Relaxed structures from a DFT study of Si on As's site in As2Se3 (C2/m)

They can include metastable forms and reference structures, such as a clean host or a free molecule. Learned potentials proposed many of the starting structures, and made any amorphous part.

A periodic cell (As39Se60Si, charge +1), relaxed in r2SCAN+rVV10:
100
Lattice="-13.6814 0 -0.0324 -6.0329 9.333 -9.487 -6.0329 -9.333 -9.487" pbc="T T T"
Se -13.898 0.011 -18.605
As -16.243 -0.02 -17.656
Se -11.892 -1.873 -16.302
Se -18.709 -0.013 -16.228
Se -11.838 1.884 -16.209
Se -15.476 -1.902 -15.812
Se -22.322 -0.038 -15.816
Se -15.463 1.851 -15.771
As -10.916 -3.74 -14.927
As -17.715 -1.902 -14.898
As -10.892 -0.022 -14.903
As -17.696 1.86 -14.854
As -10.845 3.703 -14.761
As -21.12 2.026 -13.832
As -14.098 -3.765 -13.603
As -14.167 -0.009 -13.605
As -14.144 3.723 -13.613
As -20.867 -1.882 -13.514
Se -16.323 -3.765 -12.672
Se -16.366 3.732 -12.665
Se -9.472 -5.574 -12.631
Se -16.386 -0.02 -12.645
Se -9.502 1.757 -12.565
Se -9.501 5.631 -12.62
Se -9.407 -1.746 -12.508
Se -19.987 3.746 -12.374
Se -13.083 -5.618 -12.239
Se -19.903 -3.79 -12.197
Se -13.143 -1.876 -12.214
Se -13.15 1.846 -12.242
Se -13.123 5.587 -12.234
Se -20.151 -0.064 -12.02
As -8.721 -7.476 -10.769
As -15.534 -5.62 -10.823
As -8.7 -3.79 -10.755
As -15.508 -1.889 -10.829
Si -8.632 -0.075 -10.836
As -15.568 1.854 -10.819
As -8.725 3.729 -10.846
As -15.564 5.592 -10.821
As -8.702 7.47 -10.753
Se -10.912 -0.023 -9.948
Se -11.05 -7.472 -9.8
Se -17.867 -5.601 -9.825
Se -11.039 -3.766 -9.808
Se -17.891 -1.939 -9.762
Se -17.909 1.845 -9.801
Se -11.05 3.711 -9.849
Se -17.914 5.595 -9.845
Se -11.047 7.466 -9.807
Se -7.866 1.711 -9.334
Se -14.667 -7.485 -9.174
Se -14.646 -3.731 -9.218
Se -7.861 -1.752 -9.234
Se -14.663 -0.004 -9.203
Se -14.697 3.721 -9.202
Se -7.847 5.578 -9.156
Se -14.698 7.445 -9.178
Se -7.841 -5.591 -9.118
As -17.004 -3.704 -8.267
As -10.183 1.833 -8.265
As -17.003 -7.525 -8.22
As -10.187 -5.607 -8.165
As -10.177 -1.853 -8.206
As -16.983 0.016 -8.165
As -17.035 3.72 -8.226
As -10.175 5.574 -8.189
As -17.038 7.433 -8.206
Se -12.649 -5.606 -6.756
Se -12.65 -1.872 -6.789
Se -12.635 1.847 -6.837
Se -5.831 3.704 -6.786
Se -12.664 5.568 -6.782
Se -5.747 -3.777 -6.681
Se -5.782 -0.016 -6.731
Se -16.25 1.877 -6.352
Se -9.395 3.698 -6.372
Se -9.414 -3.721 -6.325
Se -16.219 -1.852 -6.31
Se -9.421 -0.011 -6.341
Se -16.311 5.616 -6.319
Se -16.183 -5.651 -6.101
As -11.637 3.696 -5.453
As -11.653 -3.719 -5.404
As -11.652 0.001 -5.43
As -4.802 1.866 -5.389
As -4.756 -1.861 -5.346
As -14.914 -3.655 -4.137
As -8.074 -1.876 -4.108
As -14.872 0.014 -4.09
As -8.053 1.843 -4.108
As -14.87 3.724 -4.085
Se -10.307 -1.857 -3.174
Se -10.281 1.857 -3.186
Se -3.435 0.023 -3.139
Se -13.889 -1.832 -2.717
Se -7.066 -0.016 -2.72
Se -13.88 1.875 -2.722
As -9.491 -0.015 -1.328
Se -11.858 0.042 -0.322

A periodic cell (As19Se30Si, charge +1), relaxed in HSE06:
50
Lattice="-0.8078 0 9.4708 6.8407 -9.333 0.0162 6.8407 9.333 0.0162" pbc="T T T"
Se 5.013 -1.713 0.139
Se 5.013 1.716 0.14
Se 5.031 -5.593 0.296
Se 11.84 0.001 0.303
Se 5.031 5.594 0.295
As 9.586 -3.715 1.308
As 2.756 -1.844 1.259
As 9.566 0.001 1.344
As 2.757 1.848 1.259
As 9.586 3.718 1.31
Se 7.102 -7.462 2.623
Se 7.102 7.461 2.623
Se 7.09 -3.742 2.711
Se 7.095 0 2.748
Se 7.091 3.742 2.711
Se 3.452 -3.699 3.24
Se 10.288 -1.88 3.231
Se 3.415 -0.001 3.207
Se 10.287 1.877 3.231
Se 3.451 3.696 3.239
As 8.037 -5.625 4.028
As 1.162 -0.001 3.971
As 8.039 5.624 4.029
As 8.055 -1.888 4.072
As 8.055 1.886 4.072
As 4.793 -5.611 5.391
As 4.759 -1.893 5.397
As 11.636 0.001 5.435
As 4.76 1.891 5.397
As 4.793 5.611 5.388
Se 9.423 -3.755 6.317
Se 9.422 3.756 6.317
Se 2.601 -1.741 6.442
Se 9.428 0 6.353
Se 2.601 1.74 6.443
Se 5.785 -3.727 6.705
Se 5.784 3.727 6.704
Se 5.76 -7.466 6.757
Se 5.761 7.465 6.754
Se 5.523 0 6.904
Si 3.35 0 8.083
As 3.364 -3.767 8.158
As 10.191 -1.856 8.174
As 10.191 1.854 8.176
As 3.365 3.766 8.157
Se 1.173 -0.002 9.085
Se 7.922 -5.6 9.194
Se 7.899 -1.876 9.229
Se 7.898 1.874 9.231
Se 7.922 5.596 9.194

A periodic cell (As19Se30Si, net moment 1 μB), relaxed in HSE06:
50
Lattice="-0.8078 0 9.4708 6.8407 -9.333 0.0162 6.8407 9.333 0.0162" pbc="T T T"
Se 5.02 -1.748 0.178
Se 5.024 1.734 0.176
Se 4.997 -5.596 0.303
Se 11.816 -0.007 0.311
Se 5.002 5.582 0.302
As 9.564 -3.763 1.334
As 2.762 -1.835 1.261
As 2.761 1.82 1.257
As 9.558 3.75 1.335
As 9.533 -0.005 1.351
Se 7.109 -7.472 2.669
Se 7.105 7.456 2.674
Se 7.094 -3.768 2.751
Se 7.091 -0.009 2.77
Se 7.092 3.751 2.751
Se 3.477 -3.721 3.195
Se 10.291 -1.883 3.226
Se 3.441 -0.012 3.204
Se 10.288 1.866 3.224
Se 3.481 3.702 3.201
As 1.198 -0.008 3.997
As 8.09 -5.642 4.05
As 8.07 -1.893 4.091
As 8.067 1.874 4.09
As 8.089 5.626 4.05
As 4.81 -5.621 5.42
As 11.621 -0.008 5.437
As 4.803 5.605 5.411
As 4.823 -1.901 5.491
As 4.823 1.886 5.485
Se 9.424 -3.764 6.311
Se 9.404 -0.008 6.332
Se 9.427 3.748 6.311
Se 2.619 -1.774 6.406
Se 2.622 1.757 6.407
Se 5.758 -7.487 6.761
Se 5.783 -3.775 6.785
Se 5.782 3.759 6.776
Se 5.757 7.469 6.756
Se 5.652 -0.009 6.925
Si 3.367 -0.007 8.103
As 3.339 -3.747 8.163
As 10.161 -1.871 8.2
As 10.159 1.855 8.201
As 3.345 3.728 8.162
Se 1.149 -0.009 9.095
Se 7.905 -5.623 9.205
Se 7.883 -1.888 9.235
Se 7.88 1.866 9.233
Se 7.9 5.603 9.204

A periodic cell (As19Se30Si, charge -1), relaxed in HSE06:
50
Lattice="-0.8078 0 9.4708 6.8407 -9.333 0.0162 6.8407 9.333 0.0162" pbc="T T T"
Se 5.015 -1.784 0.213
Se 5.016 1.787 0.21
Se 4.98 -5.577 0.294
Se 11.817 -0.001 0.315
Se 4.981 5.578 0.293
As 2.752 -1.808 1.233
As 2.749 1.806 1.231
As 9.545 -3.782 1.339
As 9.529 0.002 1.342
As 9.543 3.783 1.34
Se 7.107 -7.456 2.713
Se 7.104 7.455 2.716
Se 7.104 -3.767 2.776
Se 7.093 -0.001 2.758
Se 7.105 3.765 2.775
Se 3.494 -3.725 3.179
Se 10.289 -1.867 3.209
Se 3.447 -0.002 3.179
Se 10.287 1.866 3.209
Se 3.495 3.722 3.182
As 1.215 -0.001 4.015
As 8.13 -5.644 4.089
As 8.073 -1.879 4.093
As 8.071 1.876 4.092
As 8.13 5.644 4.088
As 4.801 -5.605 5.421
As 11.613 -0.002 5.432
As 4.795 5.603 5.415
As 4.818 -1.88 5.5
As 4.816 1.88 5.496
Se 9.414 -3.742 6.301
Se 2.586 -1.809 6.333
Se 9.392 0 6.313
Se 2.586 1.808 6.332
Se 9.418 3.741 6.304
Se 5.764 -7.479 6.746
Se 5.761 7.475 6.744
Se 5.765 -3.767 6.796
Se 5.762 3.767 6.791
Se 5.731 -0.001 6.884
Si 3.355 0 8.087
As 3.32 -3.707 8.157
As 10.147 -1.873 8.206
As 10.147 1.871 8.206
As 3.322 3.701 8.157
Se 1.075 -0.001 9.123
Se 7.879 -5.623 9.201
Se 7.873 -1.883 9.225
Se 7.873 1.878 9.222
Se 7.878 5.617 9.201

A periodic cell (As19Se30Si, charge +1), relaxed in DD-RSH-CAM:
50
Lattice="-0.8078 0 9.4708 6.8407 -9.333 0.0162 6.8407 9.333 0.0162" pbc="T T T"
Se 5.018 -1.714 0.135
Se 5.019 1.716 0.136
Se 5.037 -5.595 0.293
Se 11.845 0.001 0.3
Se 5.038 5.595 0.292
As 9.583 -3.717 1.31
As 2.752 -1.845 1.263
As 9.561 0.001 1.347
As 2.753 1.849 1.263
As 9.583 3.719 1.312
Se 7.106 -7.462 2.625
Se 7.107 7.46 2.626
Se 7.095 -3.741 2.711
Se 7.101 -0.001 2.75
Se 7.095 3.742 2.711
Se 3.46 -3.701 3.246
Se 10.296 -1.881 3.238
Se 3.423 -0.001 3.216
Se 10.296 1.878 3.238
Se 3.458 3.699 3.245
As 8.04 -5.623 4.039
As 1.164 -0.001 3.983
As 8.041 5.622 4.041
As 8.058 -1.889 4.085
As 8.058 1.887 4.085
As 4.789 -5.611 5.378
As 4.755 -1.893 5.384
As 11.634 0.001 5.423
As 4.756 1.891 5.384
As 4.789 5.612 5.376
Se 9.414 -3.754 6.31
Se 9.423 0 6.346
Se 9.414 3.755 6.311
Se 2.593 -1.746 6.436
Se 2.594 1.744 6.437
Se 5.778 -3.726 6.707
Se 5.778 3.727 6.705
Se 5.755 -7.464 6.757
Se 5.756 7.464 6.755
Se 5.524 0 6.9
Si 3.35 0 8.079
As 3.369 -3.762 8.155
As 10.196 -1.857 8.172
As 10.195 1.855 8.173
As 3.371 3.761 8.154
Se 1.169 -0.002 9.085
Se 7.917 -5.601 9.197
Se 7.892 -1.875 9.232
Se 7.892 1.873 9.235
Se 7.917 5.597 9.197

A periodic cell (As19Se30Si, net moment 1 μB), relaxed in DD-RSH-CAM:
50
Lattice="-0.8078 0 9.4708 6.8407 -9.333 0.0162 6.8407 9.333 0.0162" pbc="T T T"
Se 5.025 -1.75 0.177
Se 5.03 1.736 0.174
Se 5.004 -5.596 0.301
Se 11.823 -0.007 0.307
Se 5.01 5.583 0.3
As 9.561 -3.762 1.336
As 2.757 -1.837 1.265
As 2.756 1.822 1.26
As 9.555 3.749 1.338
As 9.529 -0.005 1.354
Se 7.113 -7.471 2.671
Se 7.109 7.455 2.675
Se 7.099 -3.768 2.752
Se 7.096 -0.01 2.771
Se 7.097 3.751 2.752
Se 3.485 -3.719 3.203
Se 10.299 -1.884 3.233
Se 3.447 -0.012 3.21
Se 10.295 1.867 3.231
Se 3.488 3.7 3.21
As 1.199 -0.008 4.008
As 8.092 -5.642 4.064
As 8.072 -1.893 4.104
As 8.069 1.874 4.103
As 8.091 5.626 4.065
As 4.807 -5.617 5.407
As 11.618 -0.008 5.425
As 4.799 5.602 5.398
As 4.82 -1.894 5.474
As 4.821 1.879 5.468
Se 9.416 -3.764 6.304
Se 9.397 -0.008 6.326
Se 9.42 3.748 6.304
Se 2.612 -1.774 6.399
Se 2.615 1.757 6.4
Se 5.753 -7.484 6.76
Se 5.778 -3.767 6.782
Se 5.778 3.751 6.773
Se 5.752 7.466 6.755
Se 5.652 -0.01 6.922
Si 3.366 -0.007 8.103
As 3.344 -3.744 8.161
As 10.167 -1.871 8.197
As 10.165 1.855 8.198
As 3.35 3.725 8.159
Se 1.142 -0.009 9.096
Se 7.899 -5.622 9.208
Se 7.878 -1.889 9.238
Se 7.875 1.867 9.236
Se 7.894 5.603 9.207

A periodic cell (As19Se30Si, charge -1), relaxed in DD-RSH-CAM:
50
Lattice="-0.8078 0 9.4708 6.8407 -9.333 0.0162 6.8407 9.333 0.0162" pbc="T T T"
Se 5.019 -1.782 0.208
Se 5.02 1.785 0.205
Se 4.986 -5.577 0.291
Se 11.825 -0.001 0.311
Se 4.987 5.579 0.291
As 2.746 -1.812 1.237
As 2.743 1.81 1.235
As 9.539 -3.779 1.34
As 9.525 0.002 1.345
As 9.538 3.78 1.342
Se 7.113 -7.454 2.714
Se 7.11 7.453 2.717
Se 7.111 -3.769 2.778
Se 7.099 -0.001 2.758
Se 7.111 3.767 2.776
Se 3.503 -3.722 3.185
Se 10.297 -1.868 3.215
Se 3.452 -0.002 3.184
Se 10.294 1.867 3.215
Se 3.503 3.718 3.188
As 1.216 -0.001 4.026
As 8.136 -5.647 4.106
As 8.075 -1.879 4.107
As 8.073 1.876 4.105
As 8.136 5.647 4.105
As 4.799 -5.6 5.407
As 11.609 -0.002 5.419
As 4.792 5.598 5.402
As 4.816 -1.873 5.484
As 4.813 1.874 5.48
Se 9.407 -3.744 6.294
Se 2.578 -1.803 6.331
Se 9.383 0.001 6.306
Se 2.579 1.802 6.33
Se 9.412 3.742 6.297
Se 5.758 -7.477 6.743
Se 5.755 7.473 6.742
Se 5.76 -3.759 6.793
Se 5.757 3.759 6.788
Se 5.725 -0.001 6.885
Si 3.355 0 8.089
As 3.324 -3.707 8.156
As 10.153 -1.872 8.203
As 10.154 1.871 8.203
As 3.326 3.702 8.156
Se 1.071 -0.001 9.121
Se 7.872 -5.621 9.204
Se 7.868 -1.883 9.228
Se 7.868 1.879 9.225
Se 7.871 5.616 9.204
